Relaxed structures: Ru3PtNi3Ge4

One point defect at a time was put into Ru3PtNi3Ge4: Pt-on-Ni antisite (site 2 of 3); O interstitial. The perfect cell has 33 atoms. Its lattice was held, and the atoms relaxed.

Ru3PtNi3Ge4 (P3m1), relaxed in r2SCAN+rVV10:
{"group": "P3m1", "cell": {"a": 4.002, "c": 10.902}, "sites": [["Ge", "1b", "1/3", "2/3", 0.014], ["Ge", "1b", "1/3", "2/3", 0.4775], ["Ge", "1c", "2/3", "1/3", 0.2486], ["Ge", "1c", "2/3", "1/3", 0.7192], ["Ni", "1a", 0, 0, 0.896], ["Ni", "1b", "1/3", "2/3", 0.2396], ["Ni", "1c", "2/3", "1/3", 0.4991], ["Pt", "1b", "1/3", "2/3", 0.7863], ["Ru", "1a", 0, 0, 0.1192], ["Ru", "1a", 0, 0, 0.3716], ["Ru", "1a", 0, 0, 0.6291]]}

A neutral Pt-on-Ni antisite (site 2 of 3) in Ru3PtNi3Ge4 (P3m1), 33-atom cell, relaxed in r2SCAN:
{"group": "P31m", "cell": {"a": 6.947, "c": 10.952}, "sites": [["Ge", "1a", 0, 0, 0.2691], ["Ge", "1a", 0, 0, 0.7662], ["Ge", "2b", "1/3", "2/3", 0.2789], ["Ge", "2b", "1/3", "2/3", 0.7541], ["Ge", "3c", 0, 0.654, 0.5278], ["Ge", "3c", 0, 0.667, 0.9851], ["Ni", "2b", "1/3", "2/3", 0.5002], ["Ni", "3c", 0, 0.3343, 0.1046], ["Ni", "3c", 0, 0.6669, 0.7609], ["Pt", "1a", 0, 0, 0.4933], ["Pt", "3c", 0, 0.668, 0.2107], ["Ru", "3c", 0, 0.3341, 0.631], ["Ru", "3c", 0, 0.3343, 0.8818], ["Ru", "3c", 0, 0.3456, 0.3664]]}

A neutral Pt-on-Ni antisite (site 2 of 3) in Ru3PtNi3Ge4 (P3m1), 33-atom cell, relaxed in PBEsol:
{"group": "P31m", "cell": {"a": 6.942, "c": 10.84}, "sites": [["Ge", "1a", 0, 0, 0.2669], ["Ge", "1a", 0, 0, 0.7652], ["Ge", "2b", "1/3", "2/3", 0.2776], ["Ge", "2b", "1/3", "2/3", 0.7544], ["Ge", "3c", 0, 0.6537, 0.524], ["Ge", "3c", 0, 0.6671, 0.986], ["Ni", "2b", "1/3", "2/3", 0.5007], ["Ni", "3c", 0, 0.3338, 0.1065], ["Ni", "3c", 0, 0.6673, 0.7598], ["Pt", "1a", 0, 0, 0.4946], ["Pt", "3c", 0, 0.6673, 0.2137], ["Ru", "3c", 0, 0.3346, 0.8813], ["Ru", "3c", 0, 0.3347, 0.6307], ["Ru", "3c", 0, 0.3443, 0.3673]]}

A neutral Pt-on-Ni antisite (site 2 of 3) in Ru3PtNi3Ge4 (P3m1), 33-atom cell, relaxed in r2SCAN+rVV10:
{"group": "P31m", "cell": {"a": 6.931, "c": 10.902}, "sites": [["Ge", "1a", 0, 0, 0.2685], ["Ge", "1a", 0, 0, 0.7655], ["Ge", "2b", "1/3", "2/3", 0.2785], ["Ge", "2b", "1/3", "2/3", 0.7538], ["Ge", "3c", 0, 0.6539, 0.5267], ["Ge", "3c", 0, 0.6671, 0.9853], ["Ni", "2b", "1/3", "2/3", 0.5005], ["Ni", "3c", 0, 0.3342, 0.1052], ["Ni", "3c", 0, 0.667, 0.7606], ["Pt", "1a", 0, 0, 0.4935], ["Pt", "3c", 0, 0.6678, 0.2113], ["Ru", "3c", 0, 0.3341, 0.631], ["Ru", "3c", 0, 0.3344, 0.8819], ["Ru", "3c", 0, 0.3454, 0.3668]]}

A neutral O interstitial in Ru3PtNi3Ge4 (P3m1), 33-atom cell, relaxed in r2SCAN:
34
Lattice="6.0167 -3.4737 0 6.0167 3.4737 0 0 0 10.9524" pbc="T T T"
Ni 5.949 1.389 0.53
O 7.563 -1.727 1.32
Pt 5.713 -2.881 1.386
Ni 8.008 0.092 1.427
Ni 4.19 -0.197 1.512
Pt 7.815 2.384 2.485
Pt 4.158 2.288 2.575
Ge 6.007 0.644 2.928
Ge 4.032 -2.12 3.089
Ge 7.909 -2.132 3.092
Ru 6.004 -3.164 4.223
Ru 8.126 0.047 4.164
Ru 3.799 0.077 4.19
Ni 5.98 1.299 5.249
Ni 3.968 -2.155 5.663
Ge 1.934 -1.006 5.701
Ge 5.967 -0.991 5.681
Ge 9.999 -1.015 5.683
Ni 7.968 -2.156 5.757
Ru 11.954 0.027 6.972
Ru 7.826 0.244 6.98
Ru 4.128 0.272 6.991
Ge 3.966 -2.132 8.156
Ge 7.966 -2.108 8.24
Ni 2.074 -0.928 8.332
Ni 5.927 -1.049 8.435
Ni 9.911 -0.888 8.436
Ge 5.97 1.363 8.375
Ru 6.117 -3.397 9.718
Ru 7.877 0.244 9.778
Ru 3.894 0.373 9.833
Ge 5.802 -0.934 10.774
Ge 2.129 -1.006 10.92
Ge 9.952 -0.759 10.911

A neutral O interstitial in Ru3PtNi3Ge4 (P3m1), 33-atom cell, relaxed in PBEsol:
34
Lattice="6.0116 -3.4708 0 6.0116 3.4708 0 0 0 10.8404" pbc="T T T"
Ni 5.952 1.384 0.512
O 7.559 -1.704 1.249
Pt 5.725 -2.911 1.383
Ni 8.045 0.123 1.403
Ni 4.168 -0.196 1.484
Pt 7.785 2.394 2.498
Pt 4.156 2.281 2.574
Ge 6 0.608 2.886
Ge 4.024 -2.114 3.042
Ge 7.891 -2.114 3.049
Ru 8.115 0.058 4.124
Ru 5.99 -3.159 4.184
Ru 3.791 0.076 4.153
Ni 5.967 1.301 5.209
Ni 3.955 -2.15 5.617
Ge 1.925 -1.001 5.628
Ge 5.959 -0.991 5.622
Ge 9.989 -1.01 5.621
Ni 7.964 -2.151 5.694
Ru 11.94 0.044 6.902
Ru 7.828 0.24 6.902
Ru 4.116 0.262 6.915
Ge 3.961 -2.126 8.136
Ge 7.96 -2.107 8.187
Ni 2.057 -0.926 8.233
Ni 5.931 -1.042 8.341
Ni 9.906 -0.898 8.33
Ge 5.964 1.359 8.279
Ru 6.1 -3.395 9.617
Ru 7.88 0.256 9.658
Ru 3.907 0.355 9.713
Ge 5.831 -0.947 10.69
Ge 2.135 -0.998 10.823
Ge 9.933 -0.783 10.806

A neutral O interstitial in Ru3PtNi3Ge4 (P3m1), 33-atom cell, relaxed in r2SCAN+rVV10:
34
Lattice="6.0027 -3.4657 0 6.0027 3.4657 0 0 0 10.9023" pbc="T T T"
Ni 5.936 1.384 0.528
O 7.555 -1.723 1.295
Pt 5.706 -2.876 1.385
Ni 7.999 0.098 1.419
Ni 4.174 -0.2 1.502
Pt 7.788 2.38 2.483
Pt 4.15 2.282 2.566
Ge 5.991 0.63 2.911
Ge 4.021 -2.114 3.073
Ge 7.888 -2.123 3.073
Ru 8.106 0.048 4.145
Ru 5.989 -3.156 4.204
Ru 3.788 0.078 4.172
Ni 5.964 1.297 5.227
Ni 3.956 -2.148 5.641
Ni 7.95 -2.15 5.728
Ge 1.928 -1.002 5.672
Ge 5.952 -0.988 5.656
Ge 9.976 -1.011 5.657
Ru 11.926 0.033 6.941
Ru 7.811 0.242 6.946
Ru 4.114 0.27 6.957
Ge 3.956 -2.125 8.138
Ge 7.948 -2.103 8.209
Ni 2.064 -0.927 8.29
Ge 5.955 1.358 8.336
Ni 5.915 -1.044 8.391
Ni 9.89 -0.888 8.39
Ru 6.102 -3.388 9.675
Ru 7.863 0.244 9.73
Ru 3.886 0.371 9.785
Ge 5.794 -0.935 10.728
Ge 2.127 -1.003 10.876
Ge 9.928 -0.76 10.864
